Computed properties of LiAgCrO4 (I-4)

LiAgCrO4 was modelled from LiAgMoO4 (I-4) by replacing Mo by Cr.

VASP relaxed the cell in PBEsol, with PBE PAW potentials (Li_sv, O, Cr_pv, Ag), a 520 eV cutoff, Gaussian smearing of 0.02 eV. That geometry also served for the hybrid HSE06 (Quantum ESPRESSO) and r2SCAN (Quantum ESPRESSO). A copy was also relaxed with the machine-learned potential MACE-MPA-0.

Computing times, on virtual CPUs of a shared AMD EPYC server
Method | k-points | One run
PBEsol (VASP) | 7×7×7 | not given
r2SCAN (Quantum ESPRESSO) | 7×7×7 | 9.5 min on 12 CPUs
mBEEF (VASP) | 7×7×7 | not given
HSE06 (Quantum ESPRESSO) | 4×4×4 | 20 min on 16 CPUs
DD-RSH-CAM (VASP) | 4×4×4 | not given
MACE-MPA-0 | n/a | under 1 s on 1 CPU
PBEsol+DMFT (w2dynamics) | 8×8×8 | not given
One run is the wall time to compute the 7-atom cell from scratch, at fixed geometry with those k-points, plus any analysis of its bands, orbitals and charges, which differs between methods. One run of DD-RSH-CAM (VASP) leaves out the run for its permittivity. DMFT's k-points and times are for primitive cells, which can have fewer atoms, and one run covers its bands and all the iterations of its loop.

The properties listed below are for a state with no moment on Cr.

The crystal is tetragonal (I-4). Its primitive cell in POSCAR format:
LiAgCrO4
1.0
-2.4829 2.4829 4.0555
2.4829 -2.4829 4.0555
2.4829 2.4829 -4.0555
Li O Cr Ag
1 4 1 1
Direct
0 0 0
0.9664 0.4155 0.118
0.5845 0.7025 0.551
0.2975 0.8485 0.882
0.1515 0.0336 0.449
0.25 0.75 0.5
0.5 0.5 0

Li has 4 O at 1.95 Å; Cr has 4 O at 1.66 Å; Ag has 4 O at 2.25 Å.

Property | Method and value
Band gap (eV) | PBEsol gives 1.46, HSE06 gives 2.79, r2SCAN gives 1.80
Formation energy (eV/atom) | PBEsol gives −1.572
Volume per atom (Å³) | PBEsol gives 14.29, MACE-MPA-0 gives 15.61
Mean static permittivity | PBEsol gives 7.2
Bulk modulus (GPa) | PBEsol gives 45, MACE-MPA-0 gives 32
Harmonic-mean electron mass (m_e) | PBEsol gives 1.678, r2SCAN gives 1.859

In PBEsol the gap is indirect; the valence edge is mainly Ag d and O p; the conduction edge is mainly Cr d. The hybrid DD-RSH-CAM in the program VASP disagrees on the band gap, giving 4.06 eV. Dynamical mean-field theory (PBEsol+DMFT in w2dynamics; U = 5.7 eV and J = 0.7 eV on Cr d; a static U of 8 eV on O p) describes the paramagnet at 600 K. Such results depend on U and J, and a gap is typically 0.6 eV off. The paramagnet is an insulator, whose states are 4% Cr d just below the gap and 54% just above. It has a gap of about 0.9 eV and no large unscreened d moment.

At 0 K, PBEsol finds no imaginary vibration at the zone centre.